Orthorhombic VWGeSi3 from first principles

This crystal was modelled from TaWGeSi3 (Amm2; itself made from WSi2 by substitution) by replacing Ta by V.

We optimised the atoms and lattice with plane-wave PBEsol in GPAW, keeping the symmetry. For comparison we relaxed it with the machine-learned potential PET-OMAD-S.

Computing times, on virtual CPUs of a shared server
Method | k-points | One run
PBEsol (GPAW) | 8×9×9 | 2.9 min on 2 CPUs
PET-OMAD-S | n/a | under 1 s on 1 CPU
One run is the wall time to compute the 6-atom cell from scratch, at fixed geometry with those k-points, plus any analysis of its bands, orbitals and charges, which differs between methods.

The density of states is a broadened average over interpolated bands, and can be 20% or more from the value at the Fermi level itself.

The crystal is orthorhombic (Amm2). Its primitive cell in extended XYZ format, in Å:
6
Lattice="4.5252 0 0 0 -2.2618 -3.9423 0 2.2618 -3.9423" pbc="T T T"
Si 0 0 -2.676
Si 0 0 -5.222
Si 2.263 0 -6.565
Ge 2.263 0 -1.328
V 2.263 0 -3.946
W 0 0 -7.86

At 0 K, PET-OMAD-S finds no imaginary vibration in a supercell of 48 atoms.

Method | Formation energy (eV/atom) | Volume per atom (Å³) | Bulk modulus (GPa) | Density of states at E_F (states/eV per atom)
PBEsol | −0.386 | 13.45 | n/a | 0.34
PET-OMAD-S | −0.392 | 13.37 | 188 | n/a

It has no band gap in PBEsol, and the states at the Fermi level are mainly V d and W d.